Relaxed structures: Ge2Si

The crystal structure of Ge2Si was changed from Pm to AlB2 type or MoSi2 type. The composition was held, and the atoms and the lattice relaxed within each structure's symmetry.

Ge2Si (Pm), relaxed in PW91 (VASP):
{"group": "Pm", "cell": {"a": 5.649, "b": 4.013, "c": 12.034, "beta": 90.03}, "sites": [["Ge", "1a", 0.0008, 0, 0.6627], ["Ge", "1a", 0.2441, 0, 0.8364], ["Ge", "1a", 0.2561, 0, 0.1683], ["Ge", "1b", 0.4886, 0.5, 0.4961], ["Ge", "1b", 0.5012, 0.5, 0.8362], ["Ge", "1b", 0.7438, 0.5, 0.6645], ["Ge", "1b", 0.756, 0.5, 0.3309], ["Ge", "1b", 0.7569, 0.5, 0.0048], ["Si", "1a", 0.0025, 0, 0.0037], ["Si", "1a", 0.0033, 0, 0.3335], ["Si", "1a", 0.2431, 0, 0.4951], ["Si", "1b", 0.5036, 0.5, 0.1676]]}

Ge2Si (I4/mmm), relaxed in PW91 (VASP):
{"group": "I4/mmm", "cell": {"a": 3.268, "c": 10.674}, "sites": [["Ge", "4e", 0, 0, 0.3632], ["Si", "2a", 0, 0, 0]]}
